Relaxed structures: PbI2

Sheets with different numbers of (0001) layers were taken from layered PbI2, stacked as in the bulk. Each sheet stands free in vacuum, and its atoms and in-plane lattice relaxed.

A sheet of PbI2 (P3m1), 3 layers, relaxed in rVV10:
9
Lattice="4.5959 0 0 -2.298 3.9802 0 0 0 30.8014" pbc="T T F"
I 0 2.653 6.445
Pb 0 0 8.373
I 2.298 1.327 10.301
I 0 0 13.474
Pb 0 2.653 15.4
I 2.298 1.327 17.327
I 0 2.653 20.501
Pb 0 0 22.428
I 2.298 1.327 24.356

A sheet of PbI2 (P3m1), 4 layers, relaxed in r2SCAN+rVV10:
12
Lattice="4.5636 0 0 -2.2818 3.9522 0 0 0 37.7842" pbc="T T F"
I 0 2.635 6.445
Pb 0 0 8.327
I 2.282 1.317 10.207
I 0 0 13.498
Pb 0 2.635 15.376
I 2.282 1.317 17.254
I 0 2.635 20.53
Pb 0 0 22.408
I 2.282 1.317 24.285
I 0 0 27.577
Pb 0 2.635 29.457
I 2.282 1.317 31.339

A sheet of PbI2 (P3m1), 4 layers, relaxed in rVV10:
12
Lattice="4.5977 0 0 -2.2988 3.9817 0 0 0 37.7842" pbc="T T F"
I 0 2.654 6.434
Pb 0 0 8.361
I 2.299 1.327 10.287
I 0 0 13.458
Pb 0 2.654 15.383
I 2.299 1.327 17.309
I 0 2.654 20.475
Pb 0 0 22.4
I 2.299 1.327 24.326
I 0 0 27.497
Pb 0 2.654 29.423
I 2.299 1.327 31.35
